Computed properties of Ca2MgS3 (Immm)

Ca2MgS3 was built from Ca2MgO3 (Immm) by replacing O by S.

How was it computed?
Quantum ESPRESSO relaxed the cell in PBEsol, with GBRV 1.5 ultrasoft PBEsol pseudopotentials, cutoffs of 40 Ry for the orbitals and 320 Ry for the density, and Gaussian smearing of 0.02 eV. That geometry also served for G0W0@r2SCAN (VASP). A copy was also relaxed with the machine-learned potential MACE-MPA-0.

Computing times, on virtual CPUs of a shared Intel Xeon server
Method | k-points | One run
PBEsol (Quantum ESPRESSO) | 7×7×7 | 2.1 min on 2 CPUs
r2SCAN (VASP) | 7×7×7 | not given
v2-sregTM (VASP) | 7×7×7 | not given
r2SCANh (VASP) | 4×4×4 | not given
HSE06 (VASP) | 4×4×4 | not given
G0W0@r2SCAN (VASP) | 4×4×4 | not given
evGW0@r2SCAN (VASP) | 3×3×3 | not given
G0W0+BSE (VASP) | 6×6×6 | not given
MACE-MPA-0 | n/a | under 1 s on 1 CPU
One run is the wall time to compute the 6-atom cell from scratch, at fixed geometry with those k-points, plus any analysis of its bands, orbitals and charges, which differs between methods. The time of a method with +BSE in its name includes its semilocal bands and screening, but not the run whose gap it borrows.

The G0W0@r2SCAN gap is rough, as its basis and k-mesh aren't fully converged. The formation energy's elemental references include the S8 molecule.

Where are the atoms?
data_Ca2MgS3
_symmetry_space_group_name_H-M 'Immm'
_symmetry_Int_Tables_number 71
_cell_length_a 3.868
_cell_length_b 5.538
_cell_length_c 11.611
_cell_angle_alpha 90
_cell_angle_beta 90
_cell_angle_gamma 90
loop_
_atom_site_label
_atom_site_fract_x
_atom_site_fract_y
_atom_site_fract_z
S1 0 0.5 0
S2 0.5 0 0.1554
Mg1 0 0 0
Ca1 0 0 0.3324

What is known of its stability?
At 0 K, PBEsol finds no imaginary vibration at the zone centre, though MACE-MPA-0 finds a vibration that is very soft or unstable.

What does the calculation predict?
Property | PBEsol | G0W0@r2SCAN | MACE-MPA-0
Band gap (eV) | 2.43 | 4.55 | n/a
Formation energy (eV/atom) | −1.951 | n/a | −1.882
Volume per atom (Å³) | 20.73 | n/a | 21.55
Bulk modulus (GPa) | 66 | n/a | 60
Harmonic-mean hole mass (m_e) | 0.49 | n/a | n/a

In PBEsol the gap is indirect; the valence edge is mainly S p; the conduction edge is mainly Ca d. The self-consistent evGW0@r2SCAN in the program VASP gives a band gap of 4.73 eV. Excitons were added by the Bethe-Salpeter equation (G0W0+BSE, in VASP), on r2SCAN bands moved rigidly to the gap of G0W0@r2SCAN. The equation's k-mesh and limited bands can put its refractive index 5% off, or 10% near the absorption edge. Too narrow a borrowed gap puts the excitons too low by as much, and an index too high. In G0W0+BSE, the mean refractive index at 589 nm is 2.26.